Tetragonal CdCuOS from first principles

This crystal was built from CdCoOS (P4/nmm) by replacing Co by Cu.

PBEsol: plane-wave DFT (our DFT code), gave the structure
HSE06: hybrid DFT (our DFT code), relaxed for itself
MACE-MPA-0: machine-learned potential, relaxed for itself

Computing times, on virtual CPUs of a shared AMD EPYC server
Method | k-points | One run
PBEsol (our DFT code) | 10×10×4 | 44 s on 1 CPU
v2-sregTM (VASP) | 10×10×4 | not given
r2SCAN (our DFT code) | 10×10×4 | 49 s on 1 CPU
HSE06 (our DFT code) | 8×8×3 | 51 s on 4 CPUs
MACE-MPA-0 | n/a | under 1 s on 1 CPU
PBEsol+DMFT (w2dynamics) | 10×10×4 | not given
One run is the wall time to compute the 8-atom cell from scratch, at fixed geometry with those k-points, plus any analysis of its bands, orbitals and charges, which differs between methods. DMFT's k-points and times are for primitive cells, which can have fewer atoms, and one run covers its bands and all the iterations of its loop.

The formation energy's elemental references include the S8 molecule. HSE06 tends to make a metal's bands too wide and its moments too large, so a GGA is often nearer to measurement. The density of states is a broadened average over interpolated bands, and can be 20% or more from the value at the Fermi level itself.

Property | Method and value
Formation energy (eV/atom) | PBEsol gives −0.465, HSE06 gives −0.420
Volume per atom (Å³) | PBEsol gives 15.78, HSE06 gives 17.87, MACE-MPA-0 gives 16.97
Bulk modulus (GPa) | PBEsol gives 70, HSE06 gives 37, MACE-MPA-0 gives 53
Density of states at E_F (states/eV per atom) | PBEsol gives 0.31, HSE06 gives 0.15

It has no band gap in PBEsol, and the states at the Fermi level are mainly Cu d and O p. It has none in HSE06 either. r2SCAN in our DFT code disagrees on the formation energy, giving −0.605 eV/atom. The hybrid HSE06 in the program VASP has no result, as it failed a test of convergence. Dynamical mean-field theory (PBEsol+DMFT in w2dynamics; U = 9.4 eV and J = 0.98 eV on Cu d; a static U of 8 eV on O p and 3 eV on S p) describes the paramagnet at 600 K. Such results depend on U and J, and a gap is typically 0.6 eV off. The paramagnet is an insulator, whose states are 41% Cu d just below the gap and 62% just above. It has a gap of about 0.3 eV and unscreened d moments of up to 0.7 μB.

At 0 K, PBEsol finds no imaginary vibration at the zone centre, though MACE-MPA-0 finds a vibration that is very soft or unstable.

The crystal is tetragonal (P4/nmm). Its primitive cell in JSON:
{"lattice_angstrom": [[3.7692, 0.0, 0.0], [0.0, 3.7692, 0.0], [0.0, 0.0, 8.8877]], "species": ["O", "O", "S", "S", "Cu", "Cu", "Cd", "Cd"], "fractional": [[0.0, 0.0, 0.0], [0.5, 0.5, 0.0], [0.5, 0.0, 0.662], [0.0, 0.5, 0.338], [0.5, 0.0, 0.9506], [0.0, 0.5, 0.0494], [0.5, 0.0, 0.3609], [0.0, 0.5, 0.6391]]}